Computed properties of Na2HgSiS2Se2 (Fmm2)

This crystal was built from Ag2HgSiS2Se2 (Fmm2) by replacing Ag by Na.

Our DFT code relaxed the cell in r2SCAN, with our DFT code's soft PAW datasets, plane waves to 500 eV, Gaussian smearing of 0.02 eV. A copy was also relaxed with the hybrid HSE06 (VASP) and PBEsol (our DFT code).

Computing times, on virtual CPUs of a shared AMD EPYC server
Method | k-points | One run
r2SCAN (our DFT code) | 5×5×5 | 79 s on 1 CPU
r2SCAN (VASP) | 5×5×5 | not given
PBEsol (our DFT code) | 5×5×5 | 40 s on 1 CPU
mTASK (VASP) | 5×5×5 | not given
r2SCAN+SOC (our DFT code) | 5×5×5 | 2.3 min on 1 CPU
HSE06 (VASP) | 3×3×3 | not given
HISS+SOC (our DFT code) | 3×3×3 | 5.9 min on 2 CPUs
One run is the wall time to compute the 8-atom cell from scratch, at fixed geometry with those k-points, plus any analysis of its bands, orbitals and charges, which differs between methods. Semilocal runs correct the energies, forces and stresses of HSE06 (VASP) and HISS+SOC (our DFT code) for a coarse k-mesh, and a single run's time leaves them out.

Spin-orbit coupling is left out of the properties listed below, though the crystal holds Hg. The formation energy's elemental references include the S8 molecule. The HSE06 k-mesh is coarse, which can put its gap about 0.1 eV off.

data_Na2HgSiS2Se2
_symmetry_space_group_name_H-M 'Fmm2'
_symmetry_Int_Tables_number 42
_cell_length_a 7.942
_cell_length_b 8.149
_cell_length_c 13
_cell_angle_alpha 90
_cell_angle_beta 90
_cell_angle_gamma 90
loop_
_atom_site_label
_atom_site_fract_x
_atom_site_fract_y
_atom_site_fract_z
Si1 0 0 0.7301
S1 0.2845 0 0.1334
Se1 0 0.2855 0.3434
Na1 0.25 0.25 0.4974
Hg1 0 0 0.2456

At 0 K, r2SCAN finds no imaginary vibration at the zone centre, though PBEsol finds almost no stiffness against one strain.

Property | Method and value
Band gap (eV) | r2SCAN gives 1.09, HSE06 gives 1.71, PBEsol gives 0.69
Formation energy (eV/atom) | r2SCAN gives −0.838, HSE06 gives −0.796, PBEsol gives −0.699
Volume per atom (Å³) | r2SCAN gives 26.29, HSE06 gives 26.39, PBEsol gives 25.90
Harmonic-mean electron mass (m_e) | r2SCAN gives 0.219, HSE06 gives 0.221, PBEsol gives 0.198
Highest TO phonon at Γ (cm⁻¹) | r2SCAN gives 495, PBEsol gives 489

In r2SCAN the gap is indirect; the valence edge is mainly Se p. The hybrid HISS+SOC in our DFT code disagrees on the band gap, giving 2.17 eV.